Computed properties of BaAl2TiO6 (I-42m)

This crystal was built from BaAl2ZrO6 (I-42m; itself made from LaAlO3 by substitution) by replacing Zr by Sn, then replacing Sn by Ti.

PBEsol: plane-wave DFT (GPAW), gave the structure
MACE-MPA-0+D3(BJ): machine-learned potential, relaxed for itself
r2SCAN: meta-GGA DFT (VASP), at the PBEsol geometry

Computing times, on virtual CPUs of a shared server
Method | k-points | One run
PBEsol (GPAW) | 6×6×6 | 2.2 min on 2 CPUs
r2SCAN (VASP) | 6×6×6 | not given
MACE-MPA-0+D3(BJ) | n/a | under 1 s on 1 CPU
One run is the wall time to compute the 10-atom cell from scratch, at fixed geometry with those k-points, plus any analysis of its bands, orbitals and charges, which differs between methods.

A machine-learned potential finds that this structure, once disturbed, distorts and gains at least 225 meV per atom.

The crystal is tetragonal (I-42m). Its primitive cell in POSCAR format:
BaAl2TiO6
1.0
-2.6726 2.6726 3.6959
2.6726 -2.6726 3.6959
2.6726 2.6726 -3.6959
O Al Ti Ba
6 2 1 1
Direct
0.5261 0.5261 0.6521
0.8739 0.8739 0.3479
0.1261 0.4739 0
0.4739 0.1261 0
0.5 0 0.5
0 0.5 0.5
0.75 0.25 0.5
0.25 0.75 0.5
0.5 0.5 0
0 0 0

Ti has 4 O at 1.98 Å.

At 0 K, MACE-MPA-0+D3(BJ) finds it unstable, with imaginary vibration at the zone centre (down to 276i cm⁻¹).

Property | PBEsol | MACE-MPA-0+D3(BJ) | r2SCAN
Band gap (eV) | 1.45 | n/a | 1.73
Formation energy (eV/atom) | −2.759 | −2.903 | n/a
Volume per atom (Å³) | 10.56 | 10.77 | n/a
Harmonic-mean electron mass (m_e) | 1.415 | n/a | 1.532
Harmonic-mean hole mass (m_e) | 1.11 | n/a | 1.19

In PBEsol the gap is indirect; the valence edge is mainly O p; the conduction edge is mainly Ti d.